Magnetic moments of Cr2S2O9 (Fdd2)

The starting structure is that of Te2V2O9 (Fdd2), with V replaced by Cr, and Te replaced by S.

Method
VASP relaxed the atoms and the lattice in PBE+U, with PBE PAW potentials (O, S, Cr_pv), a 520 eV cutoff, Gaussian smearing of 0.05 eV, U = 3.7 eV on Cr d and 5×5×5 k-points along the computed cell's own vectors. r2SCAN was run once at that geometry, with no U, from the same starting spins. Its potential for Cr has the 3p shell in the core. The spins are collinear and spin–orbit coupling is left out, so no moment has an orbital part. An atom's moment is the part within a sphere round it, so the atoms' moments needn't add up to the cell's. In a test, such moments on V to Ni lay typically 0.2 to 0.4 μB from measured ordered moments. In a test, a search of spin orders like the one below ended with antiparallel spins for three in four known antiferromagnets, and with parallel ones for seven in eight ferromagnets.

Computing times, on virtual CPUs of a shared server
Method | k-points | Work | Runs | Total CPU time
PBE+U (VASP) | 5×5×5 | 1 cell of 26 atoms, relaxed | 6 | 8.5 h
r2SCAN (VASP) | 5×5×5 | 1 cell of 26 atoms, fixed geometry | 1 | 1.8 h
A total includes any relaxation, mostly from another method's geometry, and further runs for band edges, spin states, other properties or references, whose cells and meshes can differ.

The PBE+U formation energy is against the pure elements, each relaxed by the same method but with no U on Cr. It includes the fitted corrections of Wang et al. (2021) that the Materials Project uses: −0.687 eV for each O and −1.999 eV for each Cr. In a test on known compounds, such values lay typically 0.05 eV per atom from measured enthalpies, and over 0.18 in one case of ten. It doesn't show whether the crystal is stable against other compounds.

Results
Net spin moment of the 26-atom cell: PBE+U gives 4.00 μB, r2SCAN gives 4.00 μB
Formation energy: PBE+U gives −1.546 eV/atom
Volume: PBE+U gives 13.68 Å³ per atom

In PBE+U the state given has parallel spins, and a gap at the computed k-points. Its spins started with sizes of 4 μB on Cr. The crystal was first relaxed from a start with parallel spins, and two other patterns of signs were then tried at that geometry. The first state is the one given. The nearest other had antiparallel spins that cancel, and lay within 1 meV per atom of Cr of it, above or below. So small a difference leaves the true order open. The relaxation kept the symmetry of the atoms and their starting spins. Any distortions of under 0.02 Å were then averaged out.

Structure
The crystal is orthorhombic, Fdd2 (No. 43), with a = 7.114 Å, b = 28.260 Å, c = 7.075 Å. These and the sites are of the conventional cell, and the computed one has 26 atoms.

Element | Site | Position | Spin moment in PBE+U (μB) | Spin moment in r2SCAN (μB)
O | 16b | 0.2241, 0.0630, 0.6991 | −0.01 | −0.01
O | 8a | 0, 0, 0.6420 | −0.01 | −0.01
O | 16b | 0.2133, 0.1705, 0.7261 | 0.00 | 0.00
O | 16b | 0.1151, 0.0435, 0.0772 | −0.17 | −0.15
O | 16b | 0.2096, 0.1369, 0.1195 | −0.05 | −0.01
S | 16b | 0.1176, 0.0448, 0.5297 | 0.00 | 0.00
Cr | 16b | 0.0698, 0.3381, 0.2114 | 1.25 | 1.15